Relaxed structures: MnSnGe

Films of MnSnGe with (100) faces were cut to different thicknesses. Each has the bulk's composition, and bare surfaces. Indices refer to the conventional cell of the ordered crystal (P4/nmm). On the tetragonal axes of the simpler crystal in which Ge and Sn aren't told apart, (100) is of the type {110}. The in-plane lattice was held at the bulk's, and all atoms relaxed.

The (100) surface of MnSnGe (P4/nmm), 4.3 Å film, spin-polarized, not the ground state, relaxed in PBE (GPAW):
6
Lattice="4.3091 0 0 0 6.0804 0 0 0 15.153" pbc="T T F"
Mn 2.155 0.04 6.385
Sn 0 4.31 6.375
Ge 0 1.437 6.551
Ge 2.155 4.644 8.602
Sn 2.155 1.771 8.778
Mn 0 6.04 8.768

The (100) surface of MnSnGe (P4/nmm), 6.5 Å film, spin-polarized, not the ground state, relaxed in PBE (GPAW):
9
Lattice="4.3091 0 0 0 6.0804 0 0 0 17.306" pbc="T T F"
Sn 0 4.422 6.238
Ge 0 1.278 6.342
Mn 2.155 0.045 6.861
Sn 2.155 1.927 8.653
Ge 2.155 4.509 8.653
Mn 0 6.037 8.653
Mn 2.155 0.045 10.445
Ge 0 1.278 10.964
Sn 0 4.422 11.068

The (100) surface of MnSnGe (P4/nmm), 8.6 Å film, spin-polarized, not the ground state, relaxed in PBE (GPAW):
12
Lattice="4.3091 0 0 0 6.0804 0 0 0 19.459" pbc="T T F"
Ge 0 1.165 6.322
Sn 0 4.374 6.282
Mn 2.155 6.044 6.87
Sn 2.155 1.874 8.602
Ge 2.155 4.514 8.726
Mn 0 6.029 8.807
Mn 2.155 0.051 10.652
Ge 0 1.566 10.733
Sn 0 4.206 10.857
Mn 0 0.036 12.589
Ge 2.155 4.915 13.137
Sn 2.155 1.707 13.177

The (100) surface of MnSnGe (P4/nmm), 10.8 Å film, spin-polarized, not the ground state, relaxed in PBE (GPAW):
15
Lattice="4.3091 0 0 0 6.0804 0 0 0 21.6121" pbc="T T F"
Sn 0 4.429 6.195
Ge 0 1.269 6.312
Mn 2.155 6.072 6.766
Sn 2.155 1.878 8.625
Ge 2.155 4.569 8.7
Mn 0 6.068 8.76
Mn 2.155 0.048 10.806
Ge 0 1.516 10.806
Sn 0 4.233 10.806
Ge 2.155 4.569 12.913
Mn 0 6.068 12.852
Sn 2.155 1.878 12.987
Mn 2.155 6.072 14.846
Ge 0 1.269 15.3
Sn 0 4.429 15.417
